Relaxed structures: PbF2

In PbF2, every Pb atom was replaced by Ca, Sr or Ba. Each began in the structure of PbF2, and the atoms and the lattice relaxed within its symmetry.

PbF2 (Fm-3m), relaxed in PBEsol (VASP):
{"group": "Fm-3m", "cell": {"a": 5.893}, "sites": [["F", "8c", 0.25, 0.25, 0.25], ["Pb", "4a", 0, 0, 0]]}

PbF2 (Fm-3m), relaxed in RPBE (SIESTA):
{"group": "Fm-3m", "cell": {"a": 6.113}, "sites": [["F", "8c", 0.25, 0.25, 0.25], ["Pb", "4a", 0, 0, 0]]}

CaF2 (Fm-3m), relaxed in RPBE (SIESTA):
{"group": "Fm-3m", "cell": {"a": 5.622}, "sites": [["Ca", "4a", 0, 0, 0], ["F", "8c", 0.25, 0.25, 0.25]]}

BaF2 (Fm-3m), relaxed in RPBE (SIESTA):
{"group": "Fm-3m", "cell": {"a": 6.367}, "sites": [["Ba", "4a", 0, 0, 0], ["F", "8c", 0.25, 0.25, 0.25]]}

BaF2 (Fm-3m), held on the lattice of PbF2, relaxed in PBEsol (VASP):
{"group": "Fm-3m", "cell": {"a": 5.893}, "sites": [["Ba", "4a", 0, 0, 0], ["F", "8c", 0.25, 0.25, 0.25]]}

BaF2 (Fm-3m), held on the lattice of PbF2, relaxed in PBE (GPAW):
{"group": "Fm-3m", "cell": {"a": 5.993}, "sites": [["Ba", "4a", 0, 0, 0], ["F", "8c", 0.25, 0.25, 0.25]]}

BaF2 (Fm-3m), held on the lattice of PbF2, relaxed in RPBE (SIESTA):
{"group": "Fm-3m", "cell": {"a": 6.113}, "sites": [["Ba", "4a", 0, 0, 0], ["F", "8c", 0.25, 0.25, 0.25]]}
